Relaxed structures: In5GaS8

One point defect at a time was put into In5GaS8: S vacancy (next to 4 In); Ga interstitial; In interstitial. The perfect cell has 28 atoms. Its lattice was held, and the atoms relaxed.

In5GaS8 (I-4), relaxed in PBEsol:
{"group": "I-4", "cell": {"a": 9.041, "c": 7.795}, "sites": [["Ga", "2d", 0, 0.5, 0.75], ["In", "2a", 0, 0, 0], ["In", "8g", 0.2171, 0.7502, 0.3802], ["S", "8g", 0.0361, 0.7373, 0.6431], ["S", "8g", 0.0391, 0.7474, 0.1169]]}

A neutral S vacancy (next to 4 In) in In5GaS8 (I-4), 28-atom cell, relaxed in PBEsol:
27
Lattice="0 0 -7.7952 9.0411 0 0 0 -9.0411 0" pbc="T T T"
In 6.772 -6.353 -6.987
S 0.391 -6.957 -6.901
S 4.903 -1.956 -6.854
In 2.33 -2.431 -6.83
S 4.123 -6.913 -6.749
S 8.841 -2.317 -6.735
Ga 4.578 -8.97 -5.798
S 2.462 -0.363 -4.971
S 6.66 -8.74 -4.899
In 1.994 -6.717 -4.853
S 6.841 -4.817 -4.893
In 7.058 -2.256 -4.946
S 2.499 -4.085 -4.818
In 4.707 -4.647 -3.717
S 3.97 -6.888 -2.987
S 8.808 -2.445 -3.009
S 4.93 -2.264 -3.001
In 2.319 -2.037 -3.003
S 0.359 -6.6 -2.792
In 6.673 -7.584 -2.285
Ga 8.995 -4.48 -1.98
S 6.884 -4.545 -1.093
In 6.623 -1.966 -1.061
In 2.34 -6.831 -0.955
S 2.087 -4.14 -1.041
S 2.066 -0.462 -0.972
In 8.647 -0.124 -0.194

A neutral Ga interstitial in In5GaS8 (I-4), 28-atom cell, relaxed in PBEsol:
29
Lattice="0 0 -7.7952 9.0411 0 0 0 -9.0411 0" pbc="T T T"
S 8.729 -2.24 -7.064
S 0.442 -6.973 -6.906
In 6.849 -6.69 -6.771
S 4.094 -6.661 -6.605
S 4.953 -2.413 -6.645
In 2.124 -2.453 -6.416
Ga 4.366 -9.038 -6.307
In 7.064 -2.053 -5.159
S 6.429 -8.621 -5.079
In 1.92 -6.999 -4.805
S 2.689 -0.406 -4.817
S 6.881 -5.189 -4.709
S 2.046 -4.278 -4.643
In 4.497 -4.592 -4.281
S 4.741 -2.429 -3.058
S 4.05 -6.737 -3
In 6.65 -7.102 -2.86
Ga 8.086 -2.74 -2.934
S 0.42 -0.932 -2.807
S 0.412 -6.873 -2.657
In 2.467 -2.192 -2.347
Ga 9.015 -4.71 -1.961
S 6.877 -5.169 -0.956
In 6.339 -2.436 -1.002
In 2.645 -6.717 -0.894
S 6.573 -8.658 -0.812
S 1.973 -4.18 -0.786
S 2.778 -0.355 -0.479
In 0.059 -0.065 -0.426

A neutral In interstitial in In5GaS8 (I-4), 28-atom cell, relaxed in PBEsol:
29
Lattice="0 0 -7.7952 9.0411 0 0 0 -9.0411 0" pbc="T T T"
Ga 4.481 -8.802 -7.103
S 0.448 -6.905 -7.042
S 8.635 -2.162 -7.028
S 4.331 -6.349 -6.935
In 6.989 -6.683 -6.616
S 4.831 -2.599 -6.634
In 2.15 -2.313 -6.632
In 4.521 -4.565 -4.944
In 7.284 -2.242 -4.881
In 1.717 -6.842 -4.842
S 1.994 -4.133 -4.776
S 7.054 -4.942 -4.709
S 7.076 -8.615 -4.643
S 1.966 -0.484 -4.626
In 4.53 -0.08 -4.513
S 4.126 -6.762 -3.336
S 4.898 -2.338 -3.212
In 6.697 -6.79 -2.782
In 2.293 -2.323 -2.834
S 0.336 -6.672 -2.6
S 8.637 -2.355 -2.605
Ga 9.015 -4.498 -1.683
In 2.631 -6.667 -1.108
In 6.349 -2.354 -0.965
S 6.914 -4.93 -0.886
S 2.116 -4.085 -0.918
S 6.397 -8.66 -0.77
S 2.669 -0.405 -0.759
In 0.012 -0.02 -0.7

A neutral In interstitial in In5GaS8 (I-4), 28-atom cell, relaxed in r2SCAN:
29
Lattice="0 0 -7.887 9.1141 0 0 0 -9.1141 0" pbc="T T T"
Ga 4.506 -8.785 -7.18
S 0.449 -6.995 -7.085
S 4.462 -6.379 -7.15
S 8.698 -2.133 -7.054
In 7.094 -6.743 -6.665
S 4.889 -2.643 -6.701
In 2.157 -2.287 -6.694
In 4.55 -4.681 -5.103
In 1.699 -6.933 -4.859
S 2.065 -4.164 -4.878
In 7.329 -2.264 -4.927
S 7.06 -4.981 -4.766
S 7.129 -8.695 -4.65
S 2 -0.536 -4.6
In 4.57 -0.078 -4.611
S 4.161 -6.814 -3.412
S 4.953 -2.335 -3.211
In 2.346 -2.39 -2.887
In 6.714 -6.851 -2.783
S 8.691 -2.406 -2.674
S 0.293 -6.676 -2.648
Ga 9.075 -4.516 -1.761
In 2.619 -6.697 -1.142
S 2.082 -4.077 -0.95
In 6.394 -2.383 -0.957
S 7.027 -4.942 -0.883
S 6.421 -8.786 -0.752
S 2.711 -0.404 -0.682
In 0.011 -0.022 -0.723
